Relaxed structures: TaSn3SSe7

In TaSn3SSe7, every Ta atom was replaced by V or Nb. Each began in the structure of TaSn3SSe7, and the atoms and the lattice relaxed within its symmetry.

TaSn3SSe7 (P3m1), relaxed in LDA (VASP):
{"group": "P3m1", "cell": {"a": 3.686, "c": 23.751}, "sites": [["S", "1b", "1/3", "2/3", 0.5712], ["Se", "1b", "1/3", "2/3", 0.0628], ["Se", "1b", "1/3", "2/3", 0.3201], ["Se", "1b", "1/3", "2/3", 0.8107], ["Se", "1c", "2/3", "1/3", 0.1837], ["Se", "1c", "2/3", "1/3", 0.4416], ["Se", "1c", "2/3", "1/3", 0.6816], ["Se", "1c", "2/3", "1/3", 0.9263], ["Sn", "1a", 0, 0, 0.2519], ["Sn", "1a", 0, 0, 0.5095], ["Sn", "1a", 0, 0, 0.9946], ["Ta", "1a", 0, 0, 0.7461]]}

TaSn3SSe7 (P3m1), relaxed in r2SCAN+D3(BJ)-ATM (our DFT code):
{"group": "P3m1", "cell": {"a": 3.728, "c": 24.961}, "sites": [["S", "1b", "1/3", "2/3", 0.5668], ["Se", "1b", "1/3", "2/3", 0.0595], ["Se", "1b", "1/3", "2/3", 0.3161], ["Se", "1b", "1/3", "2/3", 0.8077], ["Se", "1c", "2/3", "1/3", 0.1874], ["Se", "1c", "2/3", "1/3", 0.4445], ["Se", "1c", "2/3", "1/3", 0.6853], ["Se", "1c", "2/3", "1/3", 0.9307], ["Sn", "1a", 0, 0, 0.2518], ["Sn", "1a", 0, 0, 0.5086], ["Sn", "1a", 0, 0, 0.9951], ["Ta", "1a", 0, 0, 0.7465]]}

TaSn3SSe7 (P3m1), relaxed in SCAN+rVV10 (VASP):
{"group": "P3m1", "cell": {"a": 3.726, "c": 24.84}, "sites": [["S", "1b", "1/3", "2/3", 0.5675], ["Se", "1b", "1/3", "2/3", 0.0598], ["Se", "1b", "1/3", "2/3", 0.3167], ["Se", "1b", "1/3", "2/3", 0.8077], ["Se", "1c", "2/3", "1/3", 0.1869], ["Se", "1c", "2/3", "1/3", 0.4443], ["Se", "1c", "2/3", "1/3", 0.6852], ["Se", "1c", "2/3", "1/3", 0.9299], ["Sn", "1a", 0, 0, 0.2517], ["Sn", "1a", 0, 0, 0.5089], ["Sn", "1a", 0, 0, 0.9949], ["Ta", "1a", 0, 0, 0.7464]]}

VSn3SSe7 (P3m1), spin-polarized, unstable to distortion according to a learned potential, relaxed in rVV10 (our DFT code):
{"group": "P3m1", "cell": {"a": 3.827, "c": 23.734}, "sites": [["S", "1b", "1/3", "2/3", 0.5761], ["Se", "1b", "1/3", "2/3", 0.0593], ["Se", "1b", "1/3", "2/3", 0.3211], ["Se", "1b", "1/3", "2/3", 0.8045], ["Se", "1c", "2/3", "1/3", 0.1826], ["Se", "1c", "2/3", "1/3", 0.4449], ["Se", "1c", "2/3", "1/3", 0.6889], ["Se", "1c", "2/3", "1/3", 0.9206], ["Sn", "1a", 0, 0, 0.2518], ["Sn", "1a", 0, 0, 0.5138], ["Sn", "1a", 0, 0, 0.9899], ["V", "1a", 0, 0, 0.7464]]}

VSn3SSe7 (P3m1), spin-polarized, unstable to distortion according to a learned potential, relaxed in LDA (VASP):
{"group": "P3m1", "cell": {"a": 3.699, "c": 22.973}, "sites": [["S", "1b", "1/3", "2/3", 0.5791], ["Se", "1b", "1/3", "2/3", 0.0587], ["Se", "1b", "1/3", "2/3", 0.3221], ["Se", "1b", "1/3", "2/3", 0.8055], ["Se", "1c", "2/3", "1/3", 0.1813], ["Se", "1c", "2/3", "1/3", 0.4454], ["Se", "1c", "2/3", "1/3", 0.688], ["Se", "1c", "2/3", "1/3", 0.9178], ["Sn", "1a", 0, 0, 0.2517], ["Sn", "1a", 0, 0, 0.5155], ["Sn", "1a", 0, 0, 0.9883], ["V", "1a", 0, 0, 0.7465]]}

VSn3SSe7 (P3m1), spin-polarized, unstable to distortion according to a learned potential, relaxed in HSE06+D3(BJ) (our DFT code):
{"group": "P3m1", "cell": {"a": 3.687, "c": 23.479}, "sites": [["S", "1b", "1/3", "2/3", 0.5723], ["Se", "1b", "1/3", "2/3", 0.0605], ["Se", "1b", "1/3", "2/3", 0.3196], ["Se", "1b", "1/3", "2/3", 0.8059], ["Se", "1c", "2/3", "1/3", 0.1836], ["Se", "1c", "2/3", "1/3", 0.4434], ["Se", "1c", "2/3", "1/3", 0.6881], ["Se", "1c", "2/3", "1/3", 0.9245], ["Sn", "1a", 0, 0, 0.2516], ["Sn", "1a", 0, 0, 0.5111], ["Sn", "1a", 0, 0, 0.9924], ["V", "1a", 0, 0, 0.7469]]}

NbSn3SSe7 (P3m1), relaxed in rVV10 (our DFT code):
{"group": "P3m1", "cell": {"a": 3.811, "c": 24.397}, "sites": [["Nb", "1a", 0, 0, 0.7461], ["S", "1b", "1/3", "2/3", 0.5696], ["Se", "1b", "1/3", "2/3", 0.0628], ["Se", "1b", "1/3", "2/3", 0.3196], ["Se", "1b", "1/3", "2/3", 0.81], ["Se", "1c", "2/3", "1/3", 0.1844], ["Se", "1c", "2/3", "1/3", 0.4415], ["Se", "1c", "2/3", "1/3", 0.6825], ["Se", "1c", "2/3", "1/3", 0.9276], ["Sn", "1a", 0, 0, 0.252], ["Sn", "1a", 0, 0, 0.5087], ["Sn", "1a", 0, 0, 0.9953]]}

NbSn3SSe7 (P3m1), relaxed in LDA (VASP):
{"group": "P3m1", "cell": {"a": 3.688, "c": 23.642}, "sites": [["Nb", "1a", 0, 0, 0.7462], ["S", "1b", "1/3", "2/3", 0.5725], ["Se", "1b", "1/3", "2/3", 0.062], ["Se", "1b", "1/3", "2/3", 0.3203], ["Se", "1b", "1/3", "2/3", 0.8114], ["Se", "1c", "2/3", "1/3", 0.1833], ["Se", "1c", "2/3", "1/3", 0.4423], ["Se", "1c", "2/3", "1/3", 0.6811], ["Se", "1c", "2/3", "1/3", 0.9248], ["Sn", "1a", 0, 0, 0.2518], ["Sn", "1a", 0, 0, 0.5106], ["Sn", "1a", 0, 0, 0.9934]]}

NbSn3SSe7 (P3m1), relaxed in r2SCAN+D3(BJ)-ATM (our DFT code):
{"group": "P3m1", "cell": {"a": 3.732, "c": 24.885}, "sites": [["Nb", "1a", 0, 0, 0.7466], ["S", "1b", "1/3", "2/3", 0.5675], ["Se", "1b", "1/3", "2/3", 0.0589], ["Se", "1b", "1/3", "2/3", 0.3163], ["Se", "1b", "1/3", "2/3", 0.8085], ["Se", "1c", "2/3", "1/3", 0.1873], ["Se", "1c", "2/3", "1/3", 0.445], ["Se", "1c", "2/3", "1/3", 0.6848], ["Se", "1c", "2/3", "1/3", 0.9299], ["Sn", "1a", 0, 0, 0.2518], ["Sn", "1a", 0, 0, 0.5092], ["Sn", "1a", 0, 0, 0.9944]]}

NbSn3SSe7 (P3m1), relaxed in SCAN+rVV10 (VASP):
{"group": "P3m1", "cell": {"a": 3.731, "c": 24.761}, "sites": [["Nb", "1a", 0, 0, 0.7467], ["S", "1b", "1/3", "2/3", 0.5682], ["Se", "1b", "1/3", "2/3", 0.059], ["Se", "1b", "1/3", "2/3", 0.3168], ["Se", "1b", "1/3", "2/3", 0.8089], ["Se", "1c", "2/3", "1/3", 0.1868], ["Se", "1c", "2/3", "1/3", 0.4448], ["Se", "1c", "2/3", "1/3", 0.6845], ["Se", "1c", "2/3", "1/3", 0.9289], ["Sn", "1a", 0, 0, 0.2518], ["Sn", "1a", 0, 0, 0.5095], ["Sn", "1a", 0, 0, 0.994]]}

NbSn3SSe7 (P3m1), relaxed in HSE06+D3(BJ) (our DFT code):
{"group": "P3m1", "cell": {"a": 3.672, "c": 23.719}, "sites": [["Nb", "1a", 0, 0, 0.7468], ["S", "1b", "1/3", "2/3", 0.5704], ["Se", "1b", "1/3", "2/3", 0.0617], ["Se", "1b", "1/3", "2/3", 0.3192], ["Se", "1b", "1/3", "2/3", 0.812], ["Se", "1c", "2/3", "1/3", 0.1841], ["Se", "1c", "2/3", "1/3", 0.4423], ["Se", "1c", "2/3", "1/3", 0.6817], ["Se", "1c", "2/3", "1/3", 0.9266], ["Sn", "1a", 0, 0, 0.2516], ["Sn", "1a", 0, 0, 0.5096], ["Sn", "1a", 0, 0, 0.9941]]}
